HgMoNiIr (I4/mmm)

This crystal was built from MgMoIr2 (P4/mmm) by replacing Mg by Hg, then replacing 50% of the Ir by Ni in an ordered pattern.

r2SCAN: meta-GGA DFT (our DFT code), gave the structure
HSE06: hybrid DFT (our DFT code), relaxed for itself
PBEsol: plane-wave DFT (our DFT code), relaxed for itself

Computing times, on virtual CPUs of a shared AMD EPYC server
Method | k-points | One run
r2SCAN (our DFT code) | 9×9×9 | 60 s on 1 CPU
PBEsol (our DFT code) | 9×9×9 | 57 s on 1 CPU
r2SCAN (our DFT code, second run) | 9×9×9 | 42 s on 1 CPU
HSE06 (our DFT code) | 7×7×7 | 92 s on 8 CPUs
PBEsol+DMFT (w2dynamics) | 10×10×10 | not given
One run is the wall time to compute the 8-atom cell from scratch, at fixed geometry with those k-points, plus any analysis of its bands, orbitals and charges, which differs between methods. DMFT's k-points and times are for primitive cells, which can have fewer atoms, and one run covers its bands and all the iterations of its loop.

The properties listed below are for a state with no moment on Ni. HSE06 tends to make a metal's bands too wide and its moments too large, so a GGA is often nearer to measurement. The density of states is a broadened average over interpolated bands, and can be 20% or more from the value at the Fermi level itself.

data_HgMoNiIr
_symmetry_space_group_name_H-M 'I4/mmm'
_symmetry_Int_Tables_number 139
_cell_length_a 3.932
_cell_length_b 3.932
_cell_length_c 15.644
_cell_angle_alpha 90
_cell_angle_beta 90
_cell_angle_gamma 90
loop_
_atom_site_label
_atom_site_fract_x
_atom_site_fract_y
_atom_site_fract_z
Hg1 0 0.5 0
Mo1 0 0.5 0.25
Ni1 0 0 0.1356
Ir1 0 0 0.3624

At 0 K, PBEsol finds no imaginary vibration at the zone centre. In r2SCAN it is unstable against its elements.

Property | Method and value
Formation energy (eV/atom) | r2SCAN gives 0.069, HSE06 gives 0.071, PBEsol gives 0.015
Volume per atom (Å³) | r2SCAN gives 15.12, HSE06 gives 14.94, PBEsol gives 14.84
Bulk modulus (GPa) | r2SCAN gives 195, HSE06 gives 204, PBEsol gives 209
Density of states within 0.4 eV of E_F (states/eV per atom) | r2SCAN gives 0.58, HSE06 gives 0.44, PBEsol gives 0.60
Shear modulus (GPa) | r2SCAN gives 70, HSE06 gives 78, PBEsol gives 78

It has no band gap in r2SCAN, and the states at the Fermi level are mainly Mo d, Ir d and Ni d. It has none in HSE06 either. Local-orbital LDA in the program SIESTA disagrees on the formation energy, giving −0.137 eV/atom. Dynamical mean-field theory (PBEsol+DMFT in w2dynamics; U = 3.2 eV and J = 0.53 eV on Mo d; U = 8.5 eV and J = 0.93 eV on Ni d) describes the paramagnet at 600 K. Such results depend on U and J. The paramagnet is a Fermi liquid. It has a mass enhancement of 1.2 and no large unscreened d moment.